Relaxed structures: InAu2Sb

In InAu2Sb, one Sb atom in 8 was replaced by Si or Ge. All runs used one cell of 32 atoms, in which the atoms and the lattice relaxed.

InAu2Sb (P4/mmm), relaxed in r2SCAN+SOC:
{"group": "P4/mmm", "cell": {"a": 4.002, "c": 5.704}, "sites": [["Au", "1a", 0, 0, 0], ["Au", "1d", 0.5, 0.5, 0.5], ["In", "1b", 0, 0, 0.5], ["Sb", "1c", 0.5, 0.5, 0]]}

InAu2Sb (P4/mmm), relaxed in HSE06:
{"group": "P4/mmm", "cell": {"a": 4.016, "c": 5.734}, "sites": [["Au", "1a", 0, 0, 0], ["Au", "1d", 0.5, 0.5, 0.5], ["In", "1b", 0, 0, 0.5], ["Sb", "1c", 0.5, 0.5, 0]]}

InAu2Sb (P4/mmm), relaxed in HSE12s:
{"group": "P4/mmm", "cell": {"a": 4.018, "c": 5.736}, "sites": [["Au", "1a", 0, 0, 0], ["Au", "1d", 0.5, 0.5, 0.5], ["In", "1b", 0, 0, 0.5], ["Sb", "1c", 0.5, 0.5, 0]]}

Ge substituting for Sb in InAu2Sb (P4/mmm), 1 in 8, relaxed in r2SCAN:
{"group": "I4/mmm", "cell": {"a": 11.305, "c": 11.404}, "sites": [["Au", "4d", 0, 0.5, 0.25], ["Au", "4e", 0, 0, 0.2388], ["Au", "8f", 0.25, 0.25, 0.25], ["Au", "8i", 0, 0.2416, 0], ["Au", "8j", 0, 0.2501, 0.5], ["Ge", "2a", 0, 0, 0], ["In", "16n", 0, 0.2493, 0.2496], ["Sb", "2b", 0, 0, 0.5], ["Sb", "4c", 0, 0.5, 0], ["Sb", "8h", 0.2481, 0.2481, 0]]}

Ge substituting for Sb in InAu2Sb (P4/mmm), 1 in 8, relaxed in PBEsol:
{"group": "I4/mmm", "cell": {"a": 11.217, "c": 11.297}, "sites": [["Au", "4d", 0, 0.5, 0.25], ["Au", "4e", 0, 0, 0.2387], ["Au", "8f", 0.25, 0.25, 0.25], ["Au", "8i", 0, 0.241, 0], ["Au", "8j", 0, 0.2501, 0.5], ["Ge", "2a", 0, 0, 0], ["In", "16n", 0, 0.2494, 0.2496], ["Sb", "2b", 0, 0, 0.5], ["Sb", "4c", 0, 0.5, 0], ["Sb", "8h", 0.2487, 0.2487, 0]]}

Ge substituting for Sb in InAu2Sb (P4/mmm), 1 in 8, relaxed in r2SCAN+SOC:
{"group": "I4/mmm", "cell": {"a": 11.286, "c": 11.349}, "sites": [["Au", "4d", 0, 0.5, 0.25], ["Au", "4e", 0, 0, 0.2385], ["Au", "8f", 0.25, 0.25, 0.25], ["Au", "8i", 0, 0.2413, 0], ["Au", "8j", 0, 0.2502, 0.5], ["Ge", "2a", 0, 0, 0], ["In", "16n", 0, 0.2493, 0.2496], ["Sb", "2b", 0, 0, 0.5], ["Sb", "4c", 0, 0.5, 0], ["Sb", "8h", 0.2481, 0.2481, 0]]}

Ge substituting for Sb in InAu2Sb (P4/mmm), 1 in 8, relaxed in HSE06:
{"group": "I4/mmm", "cell": {"a": 11.32, "c": 11.437}, "sites": [["Au", "4d", 0, 0.5, 0.25], ["Au", "4e", 0, 0, 0.2384], ["Au", "8f", 0.25, 0.25, 0.25], ["Au", "8i", 0, 0.2417, 0], ["Au", "8j", 0, 0.2501, 0.5], ["Ge", "2a", 0, 0, 0], ["In", "16n", 0, 0.2493, 0.2498], ["Sb", "2b", 0, 0, 0.5], ["Sb", "4c", 0, 0.5, 0], ["Sb", "8h", 0.2473, 0.2473, 0]]}

Ge substituting for Sb in InAu2Sb (P4/mmm), 1 in 8, relaxed in HSE12s:
{"group": "I4/mmm", "cell": {"a": 11.326, "c": 11.444}, "sites": [["Au", "4d", 0, 0.5, 0.25], ["Au", "4e", 0, 0, 0.2385], ["Au", "8f", 0.25, 0.25, 0.25], ["Au", "8i", 0, 0.2419, 0], ["Au", "8j", 0, 0.2501, 0.5], ["Ge", "2a", 0, 0, 0], ["In", "16n", 0, 0.2493, 0.2499], ["Sb", "2b", 0, 0, 0.5], ["Sb", "4c", 0, 0.5, 0], ["Sb", "8h", 0.2471, 0.2471, 0]]}
